Mn3SeTe2 (Imm2)

Mn3SeTe2 was built from Zn3SeTe2 (Imm2; itself made from ZnTe by substitution) by replacing Zn by Mn.

We optimised the atoms and lattice with plane-wave PBEsol in VASP, keeping the symmetry. For comparison we relaxed it with the machine-learned potential SevenNet-0.

Computing times, on virtual CPUs of a shared server
Method | k-points | One run
PBEsol (VASP) | 10×10×10 | 4.8 min on 16 CPUs
SevenNet-0 | n/a | under 1 s on 1 CPU
One run is the wall time to compute the 6-atom cell from scratch, at fixed geometry with those k-points, plus any analysis of its bands, orbitals and charges, which differs between methods.

The density of states is a broadened average over interpolated bands, and can be 20% or more from the value at the Fermi level itself. The formation energy's elemental references include antiferromagnetic fcc Mn. The spins were started parallel, and another order may lie lower.

The crystal is orthorhombic (Imm2). Its primitive cell in JSON:
{"lattice_angstrom": [[-4.2979, 0.0, 0.0], [0.0, 0.0, -6.0933], [2.1489, -6.4699, -3.0466]], "species": ["Mn", "Mn", "Mn", "Se", "Te", "Te"], "fractional": [[0.1578, 0.3281, 0.3157], [0.8422, 0.6438, 0.6843], [0.5, 0.0267, 0.0], [0.0, 0.2464, 0.0], [0.6646, 0.5879, 0.3293], [0.3354, 0.9172, 0.6707]]}

At 0 K, SevenNet-0 finds no imaginary vibration in a supercell of 24 atoms. In PBEsol it is unstable against its elements.

Property | PBEsol | SevenNet-0
Formation energy (eV/atom) | 0.045 | −0.182
Spin moment per atom (μB) | 2.42 | n/a
Volume per atom (Å³) | 28.24 | 30.13
Bulk modulus (GPa) | n/a | 45
Density of states at E_F (states/eV per atom) | 0.53 | n/a

It has no band gap in PBEsol, and the states at the Fermi level are mainly Mn d. In GPAW, PBEsol gives a formation energy of 0.087 eV/atom.